Relaxed structures: CuHgF5

In CuHgF5, one Cu atom in 4 was replaced by Zn or Cd. All runs used one cell of 28 atoms, in which the atoms and the lattice relaxed.

CuHgF5 (C2/m), spin-polarized, relaxed in r2SCAN+D3(BJ):
{"group": "C2/m", "cell": {"a": 7.545, "b": 8.016, "c": 3.789, "beta": 119.88}, "sites": [["Cu", "2a", 0, 0, 0], ["F", "2c", 0, 0, 0.5], ["F", "4g", 0, 0.2334, 0], ["F", "4i", 0.2121, 0.5, 0.7162], ["Hg", "2b", 0, 0.5, 0]]}

CuHgF5 (C2/m), spin-polarized, relaxed in HSE03:
{"group": "C2/m", "cell": {"a": 7.64, "b": 8.047, "c": 3.797, "beta": 119.56}, "sites": [["Cu", "2a", 0, 0, 0], ["F", "2c", 0, 0, 0.5], ["F", "4g", 0, 0.2324, 0], ["F", "4i", 0.2163, 0.5, 0.7189], ["Hg", "2b", 0, 0.5, 0]]}

Zn substituting for Cu in CuHgF5 (C2/m), 1 in 4, spin-polarized, relaxed in r2SCAN:
{"group": "C2/m", "cell": {"a": 13.248, "b": 8.019, "c": 7.562, "beta": 90.29}, "sites": [["Cu", "2d", 0, 0.5, 0.5], ["Cu", "4i", 0.2462, 0.5, 0.2453], ["F", "4g", 0, 0.2427, 0], ["F", "4h", 0, 0.2672, 0.5], ["F", "4i", 0.0702, 0, 0.2337], ["F", "4i", 0.0782, 0.5, 0.708], ["F", "4i", 0.1189, 0.5, 0.3608], ["F", "4i", 0.1332, 0, 0.882], ["F", "4i", 0.1757, 0.5, 0.0274], ["F", "4i", 0.1837, 0, 0.5384], ["F", "8j", 0.245, 0.2663, 0.2459], ["Hg", "2b", 0, 0.5, 0], ["Hg", "2c", 0, 0, 0.5], ["Hg", "4i", 0.2457, 0, 0.2478], ["Zn", "2a", 0, 0, 0]]}

Zn substituting for Cu in CuHgF5 (C2/m), 1 in 4, spin-polarized, relaxed in PBEsol:
{"group": "C2/m", "cell": {"a": 13.26, "b": 8.002, "c": 7.588, "beta": 90.16}, "sites": [["Cu", "2d", 0, 0.5, 0.5], ["Cu", "4i", 0.247, 0.5, 0.7544], ["F", "4g", 0, 0.245, 0], ["F", "4h", 0, 0.2651, 0.5], ["F", "4i", 0.0725, 0, 0.7659], ["F", "4i", 0.0801, 0.5, 0.2958], ["F", "4i", 0.119, 0.5, 0.644], ["F", "4i", 0.1285, 0, 0.1273], ["F", "4i", 0.1808, 0.5, 0.9752], ["F", "4i", 0.1853, 0, 0.4648], ["F", "8j", 0.2459, 0.2646, 0.7529], ["Hg", "2b", 0, 0.5, 0], ["Hg", "2c", 0, 0, 0.5], ["Hg", "4i", 0.2466, 0, 0.7504], ["Zn", "2a", 0, 0, 0]]}

Zn substituting for Cu in CuHgF5 (C2/m), 1 in 4, spin-polarized, relaxed in r2SCAN+D3(BJ):
{"group": "C2/m", "cell": {"a": 13.21, "b": 8.006, "c": 7.539, "beta": 90.46}, "sites": [["Cu", "2d", 0, 0.5, 0.5], ["Cu", "4i", 0.2462, 0.5, 0.2453], ["F", "4g", 0, 0.2425, 0], ["F", "4h", 0, 0.2674, 0.5], ["F", "4i", 0.0703, 0, 0.2333], ["F", "4i", 0.0779, 0.5, 0.7094], ["F", "4i", 0.1195, 0.5, 0.3622], ["F", "4i", 0.1338, 0, 0.8839], ["F", "4i", 0.1743, 0.5, 0.0275], ["F", "4i", 0.183, 0, 0.5384], ["F", "8j", 0.2451, 0.2663, 0.2455], ["Hg", "2b", 0, 0.5, 0], ["Hg", "2c", 0, 0, 0.5], ["Hg", "4i", 0.2457, 0, 0.2476], ["Zn", "2a", 0, 0, 0]]}

Cd substituting for Cu in CuHgF5 (C2/m), 1 in 4, spin-polarized, relaxed in r2SCAN:
{"group": "C2/m", "cell": {"a": 13.569, "b": 8.142, "c": 7.63, "beta": 90.09}, "sites": [["Cd", "2a", 0, 0, 0], ["Cu", "2d", 0, 0.5, 0.5], ["Cu", "4i", 0.2399, 0.5, 0.752], ["F", "4g", 0, 0.2562, 0], ["F", "4h", 0, 0.2689, 0.5], ["F", "4i", 0.0767, 0, 0.7435], ["F", "4i", 0.0814, 0.5, 0.3027], ["F", "4i", 0.1097, 0.5, 0.6574], ["F", "4i", 0.1345, 0, 0.1519], ["F", "4i", 0.1837, 0.5, 0.9798], ["F", "4i", 0.1998, 0, 0.4691], ["F", "8j", 0.2387, 0.269, 0.7536], ["Hg", "2b", 0, 0.5, 0], ["Hg", "2c", 0, 0, 0.5], ["Hg", "4i", 0.2498, 0.5, 0.2505]]}

Cd substituting for Cu in CuHgF5 (C2/m), 1 in 4, spin-polarized, relaxed in PBEsol:
{"group": "C2/m", "cell": {"a": 13.569, "b": 8.121, "c": 7.656, "beta": 90.5}, "sites": [["Cd", "2a", 0, 0, 0], ["Cu", "2d", 0, 0.5, 0.5], ["Cu", "4i", 0.2413, 0.5, 0.7517], ["F", "4g", 0, 0.2569, 0], ["F", "4h", 0, 0.2672, 0.5], ["F", "4i", 0.0774, 0, 0.7438], ["F", "4i", 0.0814, 0.5, 0.3045], ["F", "4i", 0.1118, 0.5, 0.659], ["F", "4i", 0.1299, 0, 0.1618], ["F", "4i", 0.1878, 0.5, 0.9811], ["F", "4i", 0.2015, 0, 0.4722], ["F", "8j", 0.2407, 0.2666, 0.7538], ["Hg", "2b", 0, 0.5, 0], ["Hg", "2c", 0, 0, 0.5], ["Hg", "4i", 0.249, 0.5, 0.2518]]}

Cd substituting for Cu in CuHgF5 (C2/m), 1 in 4, spin-polarized, relaxed in r2SCAN+D3(BJ):
{"group": "C2/m", "cell": {"a": 13.523, "b": 8.126, "c": 7.608, "beta": 90.17}, "sites": [["Cd", "2a", 0, 0, 0], ["Cu", "2d", 0, 0.5, 0.5], ["Cu", "4i", 0.2401, 0.5, 0.2484], ["F", "4g", 0, 0.256, 0], ["F", "4h", 0, 0.2687, 0.5], ["F", "4i", 0.077, 0, 0.256], ["F", "4i", 0.0816, 0.5, 0.6983], ["F", "4i", 0.1098, 0.5, 0.3429], ["F", "4i", 0.1341, 0, 0.8471], ["F", "4i", 0.1836, 0.5, 0.0203], ["F", "4i", 0.1993, 0, 0.5303], ["F", "8j", 0.2389, 0.2689, 0.2466], ["Hg", "2b", 0, 0.5, 0], ["Hg", "2c", 0, 0, 0.5], ["Hg", "4i", 0.25, 0, 0.2499]]}
